Monoclinic Bi4Sn3O12 from first principles

This crystal was modelled from Bi4Ti3O12 (C2/m) by replacing Ti by Sn.

Quantum ESPRESSO relaxed the cell in PBE, with GBRV 1.5 ultrasoft PBE pseudopotentials, cutoffs of 60 Ry for the orbitals and 480 Ry for the density, and Gaussian smearing of 0.02 eV. That geometry also served for the hybrid HSE06 (VASP).

Computing times, on virtual CPUs of a shared server
Method | k-points | One run
PBE (Quantum ESPRESSO) | 6×6×1 | 3.7 min on 8 CPUs
HSE06 (VASP) | 3×3×1 | not given
One run is the wall time to compute the 19-atom cell from scratch, at fixed geometry with those k-points, plus any analysis of its bands, orbitals and charges, which differs between methods.

A machine-learned potential finds that this structure, once disturbed, distorts and gains at least 20 meV per atom. The HSE06 k-mesh misses a band edge, which was reached by a step of 0.32 eV along the PBE bands. Spin-orbit coupling is left out of the properties listed below, though the crystal holds Bi.

The crystal is monoclinic (C2/m). Its primitive cell in fractional coordinates:
a, b, c = 4.069, 4.069, 17.74 Å; α, β, γ = 93.22°, 93.22°, 88.67°
O 0.4945 0.4945 0.1177
O 0.5055 0.5055 0.8823
O 0.4734 0.9501 0.7815
O 0.7404 0.2596 0.5
O 0.5266 0.0499 0.2185
O 0.2596 0.7404 0.5
O 0.9501 0.4734 0.7815
O 0 0.5 0
O 0.4057 0.4057 0.6418
O 0.5943 0.5943 0.3582
O 0.0499 0.5266 0.2185
O 0.5 0 0
Sn 0.5655 0.5655 0.2469
Sn 0.4345 0.4345 0.7531
Sn 0.5 0.5 0
Bi 0.1169 0.1169 0.1277
Bi 0.7158 0.7158 0.5716
Bi 0.2842 0.2842 0.4284
Bi 0.8831 0.8831 0.8723

At 0 K, the machine-learned potential SevenNet-l3i5+D3(BJ) finds it unstable against strain.

Method | Band gap (eV) | Formation energy (eV/atom) | Volume per atom (Å³) | Harmonic-mean electron mass (m_e)
PBE | 1.29 | −1.309 | 15.41 | 0.421
HSE06 | 2.66 | n/a | n/a | n/a

In PBE the gap is indirect; the valence edge is mainly O p.